Relaxed structures: WB2

In WB2, one W atom in 16 was replaced by Cr or Mo. All runs used one cell of 48 atoms, in which the atoms and the lattice relaxed.

Cr substituting for W in WB2 (P63/mmc), 1 in 16, relaxed in PBEsol (VASP):
{"group": "P3m1", "cell": {"a": 5.991, "c": 13.899}, "sites": [["B", "1a", 0, 0, 0.5225], ["B", "1a", 0, 0, 0.7502], ["B", "1a", 0, 0, 0.9813], ["B", "1b", "1/3", "2/3", 0.25], ["B", "1b", "1/3", "2/3", 0.7512], ["B", "1c", "2/3", "1/3", 0.0242], ["B", "1c", "2/3", "1/3", 0.2497], ["B", "1c", "2/3", "1/3", 0.4764], ["B", "3d", 0.0002, 0.5001, 0.7507], ["B", "3d", 0.0003, 0.5002, 0.9777], ["B", "3d", 0.165, 0.3299, 0.0254], ["B", "3d", 0.1657, 0.3313, 0.2479], ["B", "3d", 0.1667, 0.3334, 0.4758], ["B", "3d", 0.3298, 0.1649, 0.2467], ["B", "3d", 0.3331, 0.1665, 0.7504], ["B", "3d", 0.5001, 0.0001, 0.5226], ["Cr", "1a", 0, 0, 0.137], ["W", "1a", 0, 0, 0.3627], ["W", "1c", "2/3", "1/3", 0.6354], ["W", "1c", "2/3", "1/3", 0.8651], ["W", "3d", 0.0005, 0.5002, 0.1359], ["W", "3d", 0.0006, 0.5003, 0.3634], ["W", "3d", 0.1656, 0.3312, 0.8661], ["W", "3d", 0.1668, 0.3335, 0.6355]]}

Cr substituting for W in WB2 (P63/mmc), 1 in 16, relaxed in r2SCAN (VASP):
{"group": "P3m1", "cell": {"a": 6.004, "c": 13.904}, "sites": [["B", "1a", 0, 0, 0.5225], ["B", "1a", 0, 0, 0.7502], ["B", "1a", 0, 0, 0.9811], ["B", "1b", "1/3", "2/3", 0.25], ["B", "1b", "1/3", "2/3", 0.7511], ["B", "1c", "2/3", "1/3", 0.0242], ["B", "1c", "2/3", "1/3", 0.2498], ["B", "1c", "2/3", "1/3", 0.4765], ["B", "3d", 0.0002, 0.5001, 0.7506], ["B", "3d", 0.0002, 0.5001, 0.9776], ["B", "3d", 0.1651, 0.3301, 0.0253], ["B", "3d", 0.1657, 0.3313, 0.248], ["B", "3d", 0.1667, 0.3335, 0.4759], ["B", "3d", 0.3298, 0.1649, 0.2468], ["B", "3d", 0.3331, 0.1665, 0.7504], ["B", "3d", 0.5001, 0.0002, 0.5226], ["Cr", "1a", 0, 0, 0.1368], ["W", "1a", 0, 0, 0.3627], ["W", "1c", "2/3", "1/3", 0.6355], ["W", "1c", "2/3", "1/3", 0.8651], ["W", "3d", 0.0006, 0.5003, 0.136], ["W", "3d", 0.0008, 0.5004, 0.3634], ["W", "3d", 0.1657, 0.3314, 0.866], ["W", "3d", 0.1667, 0.3335, 0.6355]]}

Mo substituting for W in WB2 (P63/mmc), 1 in 16, relaxed in PBEsol (VASP):
{"group": "P3m1", "cell": {"a": 6.004, "c": 13.951}, "sites": [["B", "1a", 0, 0, 0.5232], ["B", "1a", 0, 0, 0.7498], ["B", "1a", 0, 0, 0.9769], ["B", "1b", "1/3", "2/3", 0.2503], ["B", "1b", "1/3", "2/3", 0.7501], ["B", "1c", "2/3", "1/3", 0.0235], ["B", "1c", "2/3", "1/3", 0.2502], ["B", "1c", "2/3", "1/3", 0.4769], ["B", "3d", 0.1667, 0.3333, 0.2499], ["B", "3d", 0.1667, 0.3333, 0.4766], ["B", "3d", 0.1668, 0.3336, 0.0232], ["B", "3d", 0.3333, 0.1666, 0.75], ["B", "3d", 0.3334, 0.1667, 0.2498], ["B", "3d", 0.5, 0, 0.7501], ["B", "3d", 0.5, 0, 0.9768], ["B", "3d", 0.5, 0.0001, 0.5232], ["Mo", "1a", 0, 0, 0.136], ["W", "1a", 0, 0, 0.3642], ["W", "1c", "2/3", "1/3", 0.6355], ["W", "1c", "2/3", "1/3", 0.8646], ["W", "3d", 0.0003, 0.5001, 0.3645], ["W", "3d", 0.0004, 0.5002, 0.1355], ["W", "3d", 0.1664, 0.3327, 0.8646], ["W", "3d", 0.1667, 0.3334, 0.6355]]}

Mo substituting for W in WB2 (P63/mmc), 1 in 16, relaxed in r2SCAN (VASP):
{"group": "P3m1", "cell": {"a": 6.017, "c": 13.956}, "sites": [["B", "1a", 0, 0, 0.5232], ["B", "1a", 0, 0, 0.7498], ["B", "1a", 0, 0, 0.9768], ["B", "1b", "1/3", "2/3", 0.2503], ["B", "1b", "1/3", "2/3", 0.75], ["B", "1c", "2/3", "1/3", 0.0235], ["B", "1c", "2/3", "1/3", 0.2502], ["B", "1c", "2/3", "1/3", 0.4769], ["B", "3d", 0.1667, 0.3333, 0.25], ["B", "3d", 0.1667, 0.3334, 0.4767], ["B", "3d", 0.1669, 0.3338, 0.0231], ["B", "3d", 0.3333, 0.1666, 0.75], ["B", "3d", 0.3334, 0.1667, 0.2499], ["B", "3d", 0.5, 0, 0.75], ["B", "3d", 0.5, 0.0001, 0.5232], ["B", "3d", 0.5, 0.0001, 0.9767], ["Mo", "1a", 0, 0, 0.1359], ["W", "1a", 0, 0, 0.3642], ["W", "1c", "2/3", "1/3", 0.6355], ["W", "1c", "2/3", "1/3", 0.8645], ["W", "3d", 0.0003, 0.5002, 0.1356], ["W", "3d", 0.0004, 0.5002, 0.3645], ["W", "3d", 0.1664, 0.3328, 0.8645], ["W", "3d", 0.1667, 0.3334, 0.6355]]}
